Relaxed structures: HgGeSb2

In HgGeSb2, one Ge atom in 10 was replaced by Al or Si. All runs used one cell of 40 atoms, in which the atoms and the lattice relaxed.

HgGeSb2 (I-42d), relaxed in r2SCAN+D3(BJ)-ATM (our DFT code):
{"group": "I-42d", "cell": {"a": 6.356, "c": 12.316}, "sites": [["Ge", "4b", 0, 0, 0.5], ["Hg", "4a", 0, 0, 0], ["Sb", "8d", 0.2322, 0.75, 0.625]]}

Al substituting for Ge in HgGeSb2 (I-42d), 1 in 10, relaxed in r2SCAN (our DFT code):
{"group": "I-4", "cell": {"a": 14.255, "c": 12.396}, "sites": [["Al", "2c", 0, 0.5, 0.25], ["Ge", "2a", 0, 0, 0], ["Ge", "8g", 0.101, 0.7997, 0.7494], ["Ge", "8g", 0.102, 0.2996, 0.5016], ["Hg", "2b", 0, 0, 0.5], ["Hg", "2d", 0, 0.5, 0.75], ["Hg", "8g", 0.097, 0.2989, 0.0006], ["Hg", "8g", 0.0983, 0.7989, 0.2467], ["Sb", "8g", 0.0424, 0.146, 0.8737], ["Sb", "8g", 0.0468, 0.6569, 0.6241], ["Sb", "8g", 0.0551, 0.6415, 0.1241], ["Sb", "8g", 0.0569, 0.154, 0.3755], ["Sb", "8g", 0.2454, 0.7478, 0.8736]]}

Al substituting for Ge in HgGeSb2 (I-42d), 1 in 10, relaxed in PBEsol (our DFT code):
{"group": "I-4", "cell": {"a": 14.155, "c": 12.364}, "sites": [["Al", "2c", 0, 0.5, 0.25], ["Ge", "2a", 0, 0, 0], ["Ge", "8g", 0.1011, 0.7996, 0.7493], ["Ge", "8g", 0.102, 0.2997, 0.5017], ["Hg", "2b", 0, 0, 0.5], ["Hg", "2d", 0, 0.5, 0.75], ["Hg", "8g", 0.0972, 0.2988, 0.0003], ["Hg", "8g", 0.0982, 0.7992, 0.247], ["Sb", "8g", 0.0431, 0.1465, 0.8736], ["Sb", "8g", 0.0472, 0.656, 0.6241], ["Sb", "8g", 0.0545, 0.6423, 0.1242], ["Sb", "8g", 0.0561, 0.1536, 0.3756], ["Sb", "8g", 0.2464, 0.7483, 0.8736]]}

Al substituting for Ge in HgGeSb2 (I-42d), 1 in 10, relaxed in BEEF-vdW (VASP):
{"group": "I-4", "cell": {"a": 14.613, "c": 12.626}, "sites": [["Al", "2c", 0, 0.5, 0.25], ["Ge", "2a", 0, 0, 0], ["Ge", "8g", 0.1009, 0.7998, 0.7492], ["Ge", "8g", 0.1015, 0.2997, 0.5016], ["Hg", "2b", 0, 0, 0.5], ["Hg", "2d", 0, 0.5, 0.75], ["Hg", "8g", 0.0962, 0.2986, 0.0014], ["Hg", "8g", 0.0986, 0.7983, 0.2465], ["Sb", "8g", 0.0415, 0.1455, 0.8735], ["Sb", "8g", 0.0467, 0.6578, 0.6238], ["Sb", "8g", 0.0556, 0.6398, 0.1249], ["Sb", "8g", 0.0576, 0.1545, 0.3754], ["Sb", "8g", 0.244, 0.7473, 0.8738]]}

Al substituting for Ge in HgGeSb2 (I-42d), 1 in 10, relaxed in r2SCAN+D3(BJ)-ATM (our DFT code):
{"group": "I-4", "cell": {"a": 14.192, "c": 12.334}, "sites": [["Al", "2c", 0, 0.5, 0.25], ["Ge", "2a", 0, 0, 0], ["Ge", "8g", 0.101, 0.7997, 0.7493], ["Ge", "8g", 0.102, 0.2996, 0.5017], ["Hg", "2b", 0, 0, 0.5], ["Hg", "2d", 0, 0.5, 0.75], ["Hg", "8g", 0.097, 0.2989, 0.0006], ["Hg", "8g", 0.0982, 0.799, 0.2467], ["Sb", "8g", 0.0423, 0.1461, 0.8736], ["Sb", "8g", 0.0468, 0.6569, 0.624], ["Sb", "8g", 0.0551, 0.6415, 0.1242], ["Sb", "8g", 0.0568, 0.154, 0.3756], ["Sb", "8g", 0.2455, 0.7479, 0.8735]]}

Si substituting for Ge in HgGeSb2 (I-42d), 1 in 10, relaxed in r2SCAN (our DFT code):
{"group": "I-4", "cell": {"a": 14.262, "c": 12.353}, "sites": [["Ge", "2a", 0, 0, 0], ["Ge", "8g", 0.0994, 0.7998, 0.75], ["Ge", "8g", 0.0995, 0.3009, 0.4987], ["Hg", "2b", 0, 0, 0.5], ["Hg", "2d", 0, 0.5, 0.75], ["Hg", "8g", 0.0994, 0.3003, 0.0018], ["Hg", "8g", 0.1004, 0.8, 0.2507], ["Sb", "8g", 0.0434, 0.1468, 0.8756], ["Sb", "8g", 0.0467, 0.6569, 0.6244], ["Sb", "8g", 0.0528, 0.6403, 0.1288], ["Sb", "8g", 0.0573, 0.1535, 0.3748], ["Sb", "8g", 0.2417, 0.7458, 0.8756], ["Si", "2c", 0, 0.5, 0.25]]}

Si substituting for Ge in HgGeSb2 (I-42d), 1 in 10, relaxed in PBEsol (our DFT code):
{"group": "I-4", "cell": {"a": 14.165, "c": 12.322}, "sites": [["Ge", "2a", 0, 0, 0], ["Ge", "8g", 0.0994, 0.7998, 0.75], ["Ge", "8g", 0.0995, 0.3009, 0.4987], ["Hg", "2b", 0, 0, 0.5], ["Hg", "2d", 0, 0.5, 0.75], ["Hg", "8g", 0.0993, 0.3003, 0.0018], ["Hg", "8g", 0.1004, 0.7999, 0.2507], ["Sb", "8g", 0.0443, 0.1473, 0.8756], ["Sb", "8g", 0.0472, 0.656, 0.6244], ["Sb", "8g", 0.0524, 0.6412, 0.1288], ["Sb", "8g", 0.0563, 0.153, 0.3748], ["Sb", "8g", 0.2427, 0.7463, 0.8756], ["Si", "2c", 0, 0.5, 0.25]]}

Si substituting for Ge in HgGeSb2 (I-42d), 1 in 10, relaxed in BEEF-vdW (VASP):
{"group": "I-4", "cell": {"a": 14.631, "c": 12.565}, "sites": [["Ge", "2a", 0, 0, 0], ["Ge", "8g", 0.0992, 0.3013, 0.4981], ["Ge", "8g", 0.0993, 0.7997, 0.7501], ["Hg", "2b", 0, 0, 0.5], ["Hg", "2d", 0, 0.5, 0.75], ["Hg", "8g", 0.0989, 0.3005, 0.0024], ["Hg", "8g", 0.1008, 0.8002, 0.2516], ["Sb", "8g", 0.0426, 0.1465, 0.8757], ["Sb", "8g", 0.0463, 0.6578, 0.6242], ["Sb", "8g", 0.0531, 0.6389, 0.1302], ["Sb", "8g", 0.0584, 0.1539, 0.3748], ["Sb", "8g", 0.2404, 0.7453, 0.8762], ["Si", "2c", 0, 0.5, 0.25]]}

Si substituting for Ge in HgGeSb2 (I-42d), 1 in 10, relaxed in r2SCAN+D3(BJ)-ATM (our DFT code):
{"group": "I-4", "cell": {"a": 14.196, "c": 12.295}, "sites": [["Ge", "2a", 0, 0, 0], ["Ge", "8g", 0.0994, 0.7997, 0.75], ["Ge", "8g", 0.0995, 0.3009, 0.4986], ["Hg", "2b", 0, 0, 0.5], ["Hg", "2d", 0, 0.5, 0.75], ["Hg", "8g", 0.0993, 0.3003, 0.0019], ["Hg", "8g", 0.1004, 0.8, 0.2507], ["Sb", "8g", 0.0434, 0.1469, 0.8756], ["Sb", "8g", 0.0467, 0.6568, 0.6243], ["Sb", "8g", 0.0529, 0.6404, 0.1288], ["Sb", "8g", 0.0573, 0.1534, 0.3748], ["Sb", "8g", 0.2418, 0.7459, 0.8756], ["Si", "2c", 0, 0.5, 0.25]]}

Si substituting for Ge in HgGeSb2 (I-42d), 1 in 10, relaxed in HSE06 (VASP):
{"group": "I-4", "cell": {"a": 14.263, "c": 12.298}, "sites": [["Ge", "2a", 0, 0, 0], ["Ge", "8g", 0.0994, 0.8, 0.75], ["Ge", "8g", 0.0995, 0.301, 0.4988], ["Hg", "2b", 0, 0, 0.5], ["Hg", "2d", 0, 0.5, 0.75], ["Hg", "8g", 0.0993, 0.3002, 0.0014], ["Hg", "8g", 0.1005, 0.7996, 0.2508], ["Sb", "8g", 0.0436, 0.1468, 0.8754], ["Sb", "8g", 0.0468, 0.6568, 0.6246], ["Sb", "8g", 0.0526, 0.6404, 0.1286], ["Sb", "8g", 0.057, 0.1534, 0.3749], ["Sb", "8g", 0.2419, 0.7461, 0.8758], ["Si", "2c", 0, 0.5, 0.25]]}
